Crystal record: Rb2SCl4 (I4/mmm)

Rb2SCl4 was modelled from Rb2SeBr4 (I4/mmm) by replacing Se by S, then replacing Br by Cl.

How was it computed?
Structure relaxed by HSE06 in the program VASP. Relaxed separately: r2SCAN (VASP) and the machine-learned potential MACE-MPA-0+D3(BJ).

Computing times, on virtual CPUs of a shared Intel Xeon server
Method | k-points | One run
HSE06 (VASP) | 2×2×2 | not given
r2SCAN (VASP) | 5×5×5 | not given
rSCAN (GPAW) | 5×5×5 | 5.5 min on 2 CPUs
MACE-MPA-0+D3(BJ) | n/a | under 1 s on 1 CPU
One run is the wall time to compute the 7-atom cell from scratch, at fixed geometry with those k-points, plus any analysis of its bands, orbitals and charges, which differs between methods. Semilocal runs correct the energies, forces and stresses of HSE06 (VASP) for a coarse k-mesh, and a single run's time leaves them out.

The formation energy's elemental references include the S8 molecule. The HSE06 k-mesh is coarse, which can put its gap about 0.1 eV off.

Where are the atoms?
data_Rb2SCl4
_symmetry_space_group_name_H-M 'I4/mmm'
_symmetry_Int_Tables_number 139
_cell_length_a 7.302
_cell_length_b 7.302
_cell_length_c 8.873
_cell_angle_alpha 90
_cell_angle_beta 90
_cell_angle_gamma 90
loop_
_atom_site_label
_atom_site_fract_x
_atom_site_fract_y
_atom_site_fract_z
S1 0 0 0
Cl1 0.2267 0.2267 0
Rb1 0 0.5 0.25

Rb has 8 Cl at 3.41 Å; S has 4 Cl at 2.34 Å.

What does the calculation predict?
Property | HSE06 | r2SCAN | MACE-MPA-0+D3(BJ)
Band gap (eV) | 3.70 | 2.57 | n/a
Formation energy (eV/atom) | −1.189 | −1.343 | −1.387
Volume per atom (Å³) | 33.80 | 32.58 | 33.04
Bulk modulus (GPa) | 11 | 13 | 15
Harmonic-mean electron mass (m_e) | n/a | 0.938 | n/a
Shear modulus (GPa) | 6 | 7 | 9

In HSE06 the valence edge is mainly S p and Cl p. Local-orbital AM05 in the program SIESTA disagrees on the harmonic-mean electron mass, giving 1.229 m_e. TASK in the program GPAW has no result, as it didn't converge within the allowed steps.

What is known of its stability?
At 0 K, PBEsol in the program GPAW finds no imaginary vibration at the zone centre.